Crystal record: Sc4O4SSe (Cmmm)

This crystal was modelled from Bi4O4SSe (Cmmm; itself made from Bi2O2Se by substitution) by replacing Bi by Sc.

Method
We optimised the atoms and lattice with plane-wave PBEsol in VASP, keeping the symmetry. For comparison we relaxed it with the machine-learned potential MACE-MPA-0.

Computing times, on virtual CPUs of a shared server
Method | k-points | One run
PBEsol (VASP) | 6×6×6 | 5.1 min on 1 CPU
MACE-MPA-0 | n/a | under 1 s on 1 CPU
One run is the wall time to compute the 10-atom cell from scratch, at fixed geometry with those k-points, plus any analysis of its bands, orbitals and charges, which differs between methods.

A machine-learned potential finds that this structure, once disturbed, distorts and gains at least 120 meV per atom. The formation energy's elemental references include the S8 molecule.

Structure
data_Sc4O4SSe
_symmetry_space_group_name_H-M 'Cmmm'
_symmetry_Int_Tables_number 65
_cell_length_a 5.036
_cell_length_b 11.132
_cell_length_c 5.036
_cell_angle_alpha 90
_cell_angle_beta 90
_cell_angle_gamma 90
loop_
_atom_site_label
_atom_site_fract_x
_atom_site_fract_y
_atom_site_fract_z
O1 0.25 0.25 0.25
S1 0 0 0
Se1 0 0.5 0.5
Sc1 0 0.3423 0
Sc2 0 0.1576 0.5

Properties
Band gap (eV): PBEsol gives 1.46
Formation energy (eV/atom): PBEsol gives −2.982, MACE-MPA-0 gives −2.986
Volume per atom (Å³): PBEsol gives 14.12, MACE-MPA-0 gives 14.48

In PBEsol the gap is indirect; the valence edge is mainly S p and Se p; the conduction edge is mainly Sc d.

Stability
At 0 K, MACE-MPA-0 finds it unstable, with imaginary vibration at the zone centre (down to 60i cm⁻¹).